Relaxed structures: RuFe

Films of RuFe with (110) faces were cut to different thicknesses. Each has the bulk's composition, and bare surfaces. The in-plane lattice was held at the bulk's, and all atoms relaxed.

The (110) surface of RuFe (Pm-3m), 4.2 Å film, spin-polarized, relaxed in PBE (GPAW):
4
Lattice="2.9605 0 0 0 4.1867 0 0 0 15.0934" pbc="T T F"
Fe 0 2.093 6.322
Ru 1.48 0 6.726
Ru 1.48 2.093 8.367
Fe 0 0 8.771

The (110) surface of RuFe (Pm-3m), 6.3 Å film, spin-polarized, relaxed in PBE (GPAW):
6
Lattice="2.9605 0 0 0 4.1867 0 0 0 17.1867" pbc="T T F"
Fe 0 2.093 6.417
Ru 1.48 0 6.619
Fe 0 0 8.593
Ru 1.48 2.093 8.593
Ru 1.48 0 10.567
Fe 0 2.093 10.77

The (110) surface of RuFe (Pm-3m), 8.4 Å film, spin-polarized, relaxed in PBE (GPAW):
8
Lattice="2.9605 0 0 0 4.1867 0 0 0 19.2801" pbc="T T F"
Fe 0 2.093 6.354
Ru 1.48 0 6.668
Ru 1.48 2.093 8.503
Fe 0 0 8.667
Fe 0 2.093 10.613
Ru 1.48 0 10.777
Ru 1.48 2.093 12.612
Fe 0 0 12.926

The (110) surface of RuFe (Pm-3m), 10.5 Å film, spin-polarized, relaxed in PBE (GPAW):
10
Lattice="2.9605 0 0 0 4.1867 0 0 0 21.3734" pbc="T T F"
Fe 0 2.093 6.387
Ru 1.48 0 6.633
Fe 0 0 8.606
Ru 1.48 2.093 8.569
Ru 1.48 0 10.687
Fe 0 2.093 10.687
Fe 0 0 12.768
Ru 1.48 2.093 12.805
Ru 1.48 0 14.74
Fe 0 2.093 14.986
